Relaxed structures: ScCuO2

In ScCuO2, one Cu atom in 7 was replaced by Li or Se. All runs used one cell of 28 atoms, in which the atoms and the lattice relaxed.

ScCuO2 (R-3m), relaxed in BEEF-vdW (VASP):
{"group": "R-3m", "cell": {"a": 3.256, "c": 17.341}, "sites": [["Cu", "3a", 0, 0, 0], ["O", "6c", 0, 0, 0.1075], ["Sc", "3b", 0, 0, 0.5]]}

Li substituting for Cu in ScCuO2 (R-3m), 1 in 7, relaxed in r2SCAN (our DFT code):
{"group": "R-3", "cell": {"a": 8.499, "c": 17.039}, "sites": [["Cu", "18f", 0.0397, 0.2258, 0.6666], ["Li", "3a", 0, 0, 0], ["O", "6c", 0, 0, 0.1069], ["O", "18f", 0.0466, 0.2377, 0.56], ["O", "18f", 0.0479, 0.2388, 0.7732], ["Sc", "3b", 0, 0, 0.5], ["Sc", "18f", 0.0479, 0.2359, 0.1657]]}

Li substituting for Cu in ScCuO2 (R-3m), 1 in 7, relaxed in PBEsol (our DFT code):
{"group": "R-3", "cell": {"a": 8.461, "c": 16.951}, "sites": [["Cu", "18f", 0.0379, 0.2223, 0.6665], ["Li", "3a", 0, 0, 0], ["O", "6c", 0, 0, 0.1073], ["O", "18f", 0.0468, 0.2378, 0.56], ["O", "18f", 0.048, 0.2392, 0.7731], ["Sc", "3b", 0, 0, 0.5], ["Sc", "18f", 0.048, 0.2358, 0.166]]}

Li substituting for Cu in ScCuO2 (R-3m), 1 in 7, relaxed in BEEF-vdW (VASP):
{"group": "R-3", "cell": {"a": 8.603, "c": 17.328}, "sites": [["Cu", "18f", 0.0422, 0.2299, 0.6666], ["Li", "3a", 0, 0, 0], ["O", "6c", 0, 0, 0.1061], ["O", "18f", 0.0466, 0.2379, 0.5594], ["O", "18f", 0.048, 0.2384, 0.7738], ["Sc", "3b", 0, 0, 0.5], ["Sc", "18f", 0.048, 0.2357, 0.1653]]}

Li substituting for Cu in ScCuO2 (R-3m), 1 in 7, relaxed in r2SCAN+D3(BJ) (our DFT code):
{"group": "R-3", "cell": {"a": 8.459, "c": 17.007}, "sites": [["Cu", "18f", 0.0392, 0.8142, 0.6666], ["Li", "3a", 0, 0, 0], ["O", "6c", 0, 0, 0.1064], ["O", "18f", 0.0464, 0.8087, 0.5601], ["O", "18f", 0.0478, 0.8093, 0.7731], ["Sc", "3b", 0, 0, 0.5], ["Sc", "18f", 0.0479, 0.812, 0.1655]]}

Li substituting for Cu in ScCuO2 (R-3m), 1 in 7, relaxed in HSE06 (our DFT code):
{"group": "R-3", "cell": {"a": 8.515, "c": 17.052}, "sites": [["Cu", "18f", 0.0434, 0.2323, 0.6665], ["Li", "3a", 0, 0, 0], ["O", "6c", 0, 0, 0.1069], ["O", "18f", 0.0469, 0.238, 0.5595], ["O", "18f", 0.0481, 0.239, 0.7736], ["Sc", "3b", 0, 0, 0.5], ["Sc", "18f", 0.0479, 0.2359, 0.1659]]}

Se substituting for Cu in ScCuO2 (R-3m), 1 in 7, spin-polarized, relaxed in r2SCAN (our DFT code):
{"group": "R-3", "cell": {"a": 8.473, "c": 17.309}, "sites": [["Cu", "18f", 0.0639, 0.8024, 0.6656], ["O", "6c", 0, 0, 0.1176], ["O", "18f", 0.0502, 0.8033, 0.7715], ["O", "18f", 0.0548, 0.8138, 0.5596], ["Sc", "3b", 0, 0, 0.5], ["Sc", "18f", 0.0479, 0.8084, 0.1735], ["Se", "3a", 0, 0, 0]]}

Se substituting for Cu in ScCuO2 (R-3m), 1 in 7, spin-polarized, relaxed in PBEsol (our DFT code):
{"group": "R-3", "cell": {"a": 8.429, "c": 17.201}, "sites": [["Cu", "18f", 0.0613, 0.596, 0.3321], ["O", "6c", 0, 0, 0.1177], ["O", "18f", 0.0508, 0.8021, 0.7713], ["O", "18f", 0.0566, 0.8149, 0.5596], ["Sc", "3b", 0, 0, 0.5], ["Sc", "18f", 0.048, 0.8083, 0.1749], ["Se", "3a", 0, 0, 0]]}

Se substituting for Cu in ScCuO2 (R-3m), 1 in 7, spin-polarized, relaxed in BEEF-vdW (VASP):
{"group": "R-3", "cell": {"a": 8.589, "c": 17.607}, "sites": [["Cu", "18f", 0.0607, 0.8044, 0.6658], ["O", "6c", 0, 0, 0.117], ["O", "18f", 0.0497, 0.8046, 0.7724], ["O", "18f", 0.0531, 0.813, 0.5591], ["Sc", "3b", 0, 0, 0.5], ["Sc", "18f", 0.0478, 0.8082, 0.1724], ["Se", "3a", 0, 0, 0]]}

Se substituting for Cu in ScCuO2 (R-3m), 1 in 7, spin-polarized, relaxed in r2SCAN+D3(BJ) (our DFT code):
{"group": "R-3", "cell": {"a": 8.432, "c": 17.28}, "sites": [["Cu", "18f", 0.0646, 0.8022, 0.6656], ["O", "6c", 0, 0, 0.1174], ["O", "18f", 0.0502, 0.803, 0.7714], ["O", "18f", 0.0553, 0.8142, 0.5597], ["Sc", "3b", 0, 0, 0.5], ["Sc", "18f", 0.0479, 0.8084, 0.1738], ["Se", "3a", 0, 0, 0]]}
